Relaxed structures: HfZrSSe3

One point defect at a time was put into HfZrSSe3: S-on-Se antisite (site 3 of 3); Zr-on-Hf antisite; S interstitial. The perfect cell has 48 atoms. Its lattice was held, and the atoms relaxed.

HfZrSSe3 (P-3m1), relaxed in rVV10:
{"group": "P-3m1", "cell": {"a": 3.775, "c": 24.421}, "sites": [["Hf", "2c", 0, 0, 0.2444], ["S", "2d", "1/3", "2/3", 0.812], ["Se", "2d", "1/3", "2/3", 0.0662], ["Se", "2d", "1/3", "2/3", 0.3108], ["Se", "2d", "1/3", "2/3", 0.5662], ["Zr", "1a", 0, 0, 0], ["Zr", "1b", 0, 0, 0.5]]}

A neutral S-on-Se antisite (site 3 of 3) in HfZrSSe3 (P-3m1), 48-atom cell, relaxed in r2SCAN+D3(BJ):
{"group": "P3m1", "cell": {"a": 7.476, "c": 24.44}, "sites": [["Hf", "1a", 0, 0, 0.2455], ["Hf", "1a", 0, 0, 0.7552], ["Hf", "3d", 0.0025, 0.5012, 0.2459], ["Hf", "3d", 0.5, 0, 0.7552], ["S", "1b", "1/3", "2/3", 0.303], ["S", "1b", "1/3", "2/3", 0.8109], ["S", "1c", "2/3", "1/3", 0.1903], ["S", "3d", 0.1661, 0.3321, 0.1896], ["S", "3d", 0.3334, 0.1667, 0.8109], ["Se", "1b", "1/3", "2/3", 0.0652], ["Se", "1b", "1/3", "2/3", 0.5646], ["Se", "1c", "2/3", "1/3", 0.4348], ["Se", "1c", "2/3", "1/3", 0.6904], ["Se", "1c", "2/3", "1/3", 0.9353], ["Se", "3d", 0.1666, 0.3333, 0.6904], ["Se", "3d", 0.1667, 0.3333, 0.9353], ["Se", "3d", 0.167, 0.3341, 0.4345], ["Se", "3d", 0.3328, 0.1664, 0.5644], ["Se", "3d", 0.3334, 0.1667, 0.0652], ["Se", "3d", 0.3336, 0.1668, 0.3105], ["Zr", "1a", 0, 0, 0.0003], ["Zr", "1a", 0, 0, 0.4992], ["Zr", "3d", 0, 0.5, 0.4996], ["Zr", "3d", 0.5, 0, 0.0003]]}

A neutral S-on-Se antisite (site 3 of 3) in HfZrSSe3 (P-3m1), 48-atom cell, relaxed in rVV10:
{"group": "P3m1", "cell": {"a": 7.55, "c": 24.421}, "sites": [["Hf", "1c", "2/3", "1/3", 0.2451], ["Hf", "1c", "2/3", "1/3", 0.7556], ["Hf", "3d", 0.1654, 0.3308, 0.2456], ["Hf", "3d", "1/6", "1/3", 0.7555], ["S", "1a", 0, 0, 0.3037], ["S", "1a", 0, 0, 0.8119], ["S", "1b", "1/3", "2/3", 0.1893], ["S", "3d", 0.0001, 0.5, 0.8119], ["S", "3d", 0.3346, 0.1673, 0.1886], ["Se", "1a", 0, 0, 0.0665], ["Se", "1a", 0, 0, 0.5659], ["Se", "1b", "1/3", "2/3", 0.4335], ["Se", "1b", "1/3", "2/3", 0.6891], ["Se", "1b", "1/3", "2/3", 0.9341], ["Se", "3d", 0.0001, 0.5, 0.0665], ["Se", "3d", 0.0002, 0.5001, 0.3117], ["Se", "3d", 0.3324, 0.1662, 0.4332], ["Se", "3d", 0.3333, 0.1667, 0.9341], ["Se", "3d", 0.3334, 0.1667, 0.6892], ["Se", "3d", 0.5003, 0.0006, 0.5656], ["Zr", "1c", "2/3", "1/3", 0.0003], ["Zr", "1c", "2/3", "1/3", 0.4991], ["Zr", "3d", 0.1666, 0.3333, 0.4996], ["Zr", "3d", 0.1667, 0.3333, 0.0003]]}

A neutral Zr-on-Hf antisite in HfZrSSe3 (P-3m1), 48-atom cell, relaxed in r2SCAN+D3(BJ):
{"group": "P3m1", "cell": {"a": 7.476, "c": 24.44}, "sites": [["Hf", "1b", "1/3", "2/3", 0.2448], ["Hf", "3d", 0.3332, 0.1666, 0.7551], ["Hf", "3d", "1/3", "1/6", 0.2448], ["S", "1a", 0, 0, 0.1891], ["S", "1c", "2/3", "1/3", 0.8108], ["S", "3d", 0, 0.5, 0.1891], ["S", "3d", 0.1647, 0.3295, 0.8113], ["Se", "1a", 0, 0, 0.4351], ["Se", "1a", 0, 0, 0.6901], ["Se", "1a", 0, 0, 0.9351], ["Se", "1c", "2/3", "1/3", 0.0649], ["Se", "1c", "2/3", "1/3", 0.3096], ["Se", "1c", "2/3", "1/3", 0.565], ["Se", "3d", 0.1667, 0.3333, 0.3096], ["Se", "3d", 0.1667, 0.3334, 0.0648], ["Se", "3d", 0.1667, 0.3334, 0.565], ["Se", "3d", 0.5, 0, 0.4351], ["Se", "3d", 0.5, 0, 0.935], ["Se", "3d", 0.5007, 0.0014, 0.6902], ["Zr", "1b", "1/3", "2/3", 0.5], ["Zr", "1b", "1/3", "2/3", 0.7557], ["Zr", "1b", "1/3", "2/3", 0.9999], ["Zr", "3d", 0.3333, 0.1667, 0.5], ["Zr", "3d", 0.3333, "1/6", 0]]}

A neutral Zr-on-Hf antisite in HfZrSSe3 (P-3m1), 48-atom cell, relaxed in rVV10:
{"group": "P3m1", "cell": {"a": 7.55, "c": 24.421}, "sites": [["Hf", "1a", 0, 0, 0.2444], ["Hf", "3d", 0.5, 0, 0.2444], ["Hf", "3d", 0.5001, 0.0002, 0.7555], ["S", "1b", "1/3", "2/3", 0.8118], ["S", "1c", "2/3", "1/3", 0.1881], ["S", "3d", 0.1667, 0.3333, 0.1881], ["S", "3d", 0.3368, 0.1684, 0.8123], ["Se", "1b", "1/3", "2/3", 0.0662], ["Se", "1b", "1/3", "2/3", 0.3108], ["Se", "1b", "1/3", "2/3", 0.5662], ["Se", "1c", "2/3", "1/3", 0.4338], ["Se", "1c", "2/3", "1/3", 0.6889], ["Se", "1c", "2/3", "1/3", 0.9338], ["Se", "3d", 0.1667, 0.3334, 0.4338], ["Se", "3d", 0.1667, 0.3334, 0.9338], ["Se", "3d", 0.1672, 0.3345, 0.689], ["Se", "3d", 0.3333, 0.1666, 0.5662], ["Se", "3d", 0.3333, 0.1666, 0.0661], ["Se", "3d", 0.3333, 0.1667, 0.3108], ["Zr", "1a", 0, 0, 0.5], ["Zr", "1a", 0, 0, 0.756], ["Zr", "1a", 0, 0, 0.9999], ["Zr", "3d", 0, 0.5, 0], ["Zr", "3d", 0.5, 0, 0.5]]}

A neutral S interstitial in HfZrSSe3 (P-3m1), 48-atom cell, relaxed in r2SCAN+D3(BJ):
49
Lattice="3.7378 -6.4741 0 3.7378 6.4741 0 0 0 24.4395" pbc="T T T"
Zr 3.737 -0.236 0.126
Zr 5.605 2.996 0.147
Zr 3.736 6.238 0.126
Zr 1.867 3 0.178
Se 3.727 -4.561 1.734
Se 1.867 -1.304 1.711
Se 5.605 -1.295 1.724
Se 3.745 1.913 1.734
S 3.736 -2.233 4.662
S 1.868 1.003 4.663
S 5.606 1.004 4.665
S 3.738 4.241 4.662
Hf 3.737 -0.074 6.021
Hf 1.868 3.163 6.019
Hf 5.606 3.163 6.02
Hf 3.737 6.4 6.021
Se 3.738 -4.386 7.6
Se 5.606 -1.15 7.6
Se 1.868 -1.15 7.601
Se 3.736 2.088 7.6
Se 3.74 -2.088 10.567
Se 1.869 1.149 10.571
Se 5.607 1.145 10.568
Se 3.736 4.386 10.567
Zr 1.869 -3.161 12.143
Zr 5.607 -3.162 12.149
Zr 3.738 -6.4 12.154
Zr 3.738 0.074 12.154
Se 3.738 -4.24 13.73
Se 1.869 -1.01 13.73
Se 5.607 -1.005 13.741
Se 3.738 2.234 13.73
Se 3.671 -1.963 16.736
Se 1.871 1.249 16.697
Se 5.609 1.471 16.687
Se 3.809 4.511 16.736
Hf 3.622 -6.177 18.139
Hf 3.858 0.298 18.139
Hf 5.609 -3.035 18.255
Hf 1.871 -2.809 18.588
S 3.792 -4.154 19.648
S 5.609 -0.868 19.57
S 3.688 2.32 19.647
S 0.84 -1.013 20.12
S 2.903 -1.013 20.12
Se 3.749 -2.411 23.023
Se 5.605 0.85 22.969
Se 1.867 0.864 22.994
Se 3.723 4.063 23.022

A neutral S interstitial in HfZrSSe3 (P-3m1), 48-atom cell, relaxed in rVV10:
49
Lattice="3.7748 -6.5381 0 3.7748 6.5381 0 0 0 24.4213" pbc="T T T"
Zr 3.772 -0.23 0.121
Zr 5.659 3.034 0.147
Zr 3.771 6.309 0.121
Zr 1.885 3.037 0.189
Se 1.885 -1.306 1.735
Se 3.76 -4.601 1.765
Se 5.659 -1.294 1.751
Se 3.783 1.937 1.765
S 3.773 -2.24 4.634
S 1.886 1.027 4.636
S 5.661 1.028 4.639
S 3.775 4.298 4.634
Hf 3.774 -0.061 6.007
Hf 1.887 3.209 6.004
Hf 5.661 3.209 6.006
Hf 3.774 6.477 6.007
Se 3.775 -4.414 7.621
Se 1.887 -1.147 7.624
Se 5.661 -1.147 7.622
Se 3.773 2.124 7.621
Se 3.778 -2.109 10.527
Se 1.888 1.16 10.532
Se 5.663 1.153 10.528
Se 3.774 4.429 10.527
Zr 3.775 -6.463 12.146
Zr 1.888 -3.191 12.128
Zr 5.663 -3.195 12.136
Zr 3.777 0.075 12.146
Se 3.777 -4.282 13.747
Se 1.889 -1.024 13.748
Se 3.775 2.256 13.747
Se 5.663 -1.015 13.761
Se 5.665 1.457 16.636
Se 3.708 -2.008 16.697
Se 1.89 1.245 16.656
Se 3.847 4.531 16.697
Hf 3.656 -6.256 18.124
Hf 3.898 0.282 18.123
Hf 5.665 -3.086 18.263
Hf 1.89 -2.854 18.588
S 5.664 -0.894 19.583
S 3.828 -4.219 19.66
S 3.727 2.319 19.66
S 0.843 -1.041 20.132
S 2.936 -1.041 20.132
Se 1.885 0.889 22.946
Se 5.659 0.868 22.915
Se 3.788 -2.431 22.982
Se 3.755 4.107 22.982
